Crystal record: LaY2Sn (P4/mmm)

LaY2Sn was derived from LaY2In (P4/mmm) by replacing In by Sn.

Method
r2SCAN: meta-GGA DFT (our DFT code), gave the structure
PBEsol: plane-wave DFT (our DFT code), relaxed for itself

Computing times, on virtual CPUs of a shared AMD EPYC server
Method | k-points | One run
r2SCAN (our DFT code) | 11×11×5 | 31 s on 1 CPU
r2SCAN (VASP) | 11×11×5 | not given
PBEsol (our DFT code) | 11×11×5 | 27 s on 1 CPU
r2SCAN+D3(BJ)-ATM (our DFT code) | 11×11×5 | 26 s on 1 CPU
TASK (VASP) | 11×11×5 | not given
HSE06 (our DFT code) | 9×9×4 | 29 s on 4 CPUs
One run is the wall time to compute the 4-atom cell from scratch, at fixed geometry with those k-points, plus any analysis of its bands, orbitals and charges, which differs between methods.

The plasma energy is the unscreened one, from the bands' slopes on the Fermi surface, which was sampled on a fine grid of its own, and not on the k-mesh. It is not the plasmon's energy, which is shifted by transitions between bands. Among metals that have been measured, Drude fits to optical data mostly come within 10% of such values for simple and noble metals. They are up to about 40% lower for transition metals and their compounds, and lower still for strongly correlated ones. The mean over directions is a root mean square. The product ρλ of resistivity and mean free path follows from the Fermi surface alone, which was sampled on a fine grid of its own, and not on the k-mesh. It assumes one mean free path λ for all electrons, and gives neither ρ nor λ by itself. The smaller it is, the less resistivity a thin film's or wire's surfaces add. As a guide to real films it is rough: among metals that have been measured, fits to resistivity against thickness match it for some, and are larger for most, at times tenfold. The mean over directions is a harmonic one, and can be far from the value in any one direction: here the values in the basal plane and along c differ by a factor of up to 2.0.

Structure
The crystal is tetragonal (P4/mmm). Its primitive cell in JSON:
{"lattice_angstrom": [[3.7868, 0.0, 0.0], [0.0, 3.7868, 0.0], [0.0, 0.0, 8.6534]], "species": ["Y", "Y", "Sn", "La"], "fractional": [[0.5, 0.5, 0.2879], [0.5, 0.5, 0.7121], [0.0, 0.0, 0.5], [0.0, 0.0, 0.0]]}

Properties
Property | r2SCAN | PBEsol
Formation energy (eV/atom) | −0.362 | −0.367
Volume per atom (Å³) | 31.02 | 29.03
Drude plasma energy (mean over directions), in eV | 4.07 | 3.80
Resistivity times mean free path, ρλ (mean over directions), in 10⁻¹⁶ Ω m² | 12.5 | 13.4

It has no band gap in r2SCAN. It has none in HSE06 either.

Stability
At 0 K, PBEsol finds an imaginary vibration in a supercell of 128 atoms, which may only come from too few k-points.